Relaxed structures: ZrSnSe4

A uniaxial stress strained a sheet of ZrSnSe4 in its plane, at right angles to a shortest lattice vector. Positive strain is tensile. The atoms and the rest of the lattice relaxed, so that the only stress is the imposed one.

A sheet of ZrSnSe4, relaxed in PBE (VASP):
6
Lattice="6.7764 0 0 0 3.7934 0 0 0 16.196" pbc="T T F"
Se 2.246 0 6.509
Se 5.704 1.897 6.497
Zr 0 0 8.098
Sn 3.388 1.897 8.098
Se 4.531 0 9.687
Se 1.072 1.897 9.699

A sheet of ZrSnSe4, -2.4% uniaxial strain in its plane, at right angles to a shortest lattice vector, relaxed in PBE (VASP):
6
Lattice="6.6126 0 0 0 3.8285 0 0 0 16.196" pbc="T T F"
Se 2.208 0 6.492
Se 5.58 1.914 6.487
Zr 0 0 8.098
Sn 3.306 1.914 8.098
Se 4.405 0 9.704
Se 1.033 1.914 9.709

A sheet of ZrSnSe4, -1.2% uniaxial strain in its plane, at right angles to a shortest lattice vector, relaxed in PBE (VASP):
6
Lattice="6.6939 0 0 0 3.8121 0 0 0 16.196" pbc="T T F"
Se 2.228 0 6.501
Se 5.641 1.906 6.493
Zr 0 0 8.098
Sn 3.347 1.906 8.098
Se 4.466 0 9.695
Se 1.052 1.906 9.703

A sheet of ZrSnSe4, +1.2% uniaxial strain in its plane, at right angles to a shortest lattice vector, relaxed in PBE (VASP):
6
Lattice="6.8565 0 0 0 3.7765 0 0 0 16.196" pbc="T T F"
Se 2.262 0 6.517
Se 5.766 1.888 6.502
Zr 0 0 8.098
Sn 3.428 1.888 8.098
Se 4.595 0 9.679
Se 1.09 1.888 9.694

A sheet of ZrSnSe4, +2.4% uniaxial strain in its plane, at right angles to a shortest lattice vector, relaxed in PBE (VASP):
6
Lattice="6.9378 0 0 0 3.7616 0 0 0 16.196" pbc="T T F"
Se 2.28 0 6.525
Se 5.83 1.881 6.507
Zr 0 0 8.098
Sn 3.469 1.881 8.098
Se 4.658 0 9.671
Se 1.107 1.881 9.689

A sheet of ZrSnSe4, +2.4% uniaxial strain in its plane, at right angles to a shortest lattice vector, other dimensions held, relaxed in PBE (VASP):
6
Lattice="6.9378 0 0 0 3.7949 0 0 0 16.196" pbc="T T F"
Se 2.287 0 6.531
Se 5.835 1.897 6.516
Zr 0 0 8.098
Sn 3.469 1.897 8.098
Se 4.651 0 9.665
Se 1.102 1.897 9.68
